Relaxed structures: NiCuZn2

Films of NiCuZn2 with (110) faces were cut to different thicknesses. Each has the bulk's composition, and bare surfaces. Indices refer to the conventional cell of the ordered crystal (Pmmm). On the tetragonal axes of the simpler crystal in which Ni and Cu aren't told apart, (110) is of the type {101}. The in-plane lattice was held at the bulk's, and all atoms relaxed.

The (110) surface of NiCuZn2 (Pmmm), 4.2 Å film, relaxed in PBEsol:
8
Lattice="5.2928 0 0 0 4.3059 0 0 0 15.0888" pbc="T T F"
Zn 1.339 0.526 6.356
Zn 3.954 0.526 6.356
Cu 0 2.688 6.568
Ni 2.646 2.707 6.694
Ni 2.646 0.995 8.394
Cu 0 1.013 8.52
Zn 1.339 3.175 8.733
Zn 3.954 3.175 8.733

The (110) surface of NiCuZn2 (Pmmm), 6.3 Å film, relaxed in PBEsol:
12
Lattice="5.2928 0 0 0 4.3059 0 0 0 17.1775" pbc="T T F"
Zn 1.356 0.491 6.395
Zn 3.936 0.491 6.395
Cu 0 2.644 6.542
Ni 2.646 2.636 6.62
Cu 0 1.032 8.589
Ni 2.646 1.032 8.589
Zn 1.345 3.185 8.589
Zn 3.948 3.185 8.589
Cu 0 3.727 10.636
Ni 2.646 3.735 10.558
Zn 1.356 1.573 10.783
Zn 3.936 1.573 10.783

The (110) surface of NiCuZn2 (Pmmm), 8.4 Å film, relaxed in PBEsol:
16
Lattice="5.2928 0 0 0 4.3059 0 0 0 19.2663" pbc="T T F"
Zn 1.353 0.53 6.357
Zn 3.94 0.53 6.357
Cu 0 2.688 6.56
Ni 2.646 2.682 6.651
Cu 0 1.049 8.535
Ni 2.646 1.034 8.528
Zn 1.352 3.225 8.644
Zn 3.941 3.225 8.644
Zn 1.352 1.508 10.622
Zn 3.941 1.508 10.622
Cu 0 3.685 10.732
Ni 2.646 3.699 10.739
Ni 2.646 2.052 12.615
Cu 0 2.046 12.707
Zn 1.353 4.204 12.909
Zn 3.94 4.204 12.909
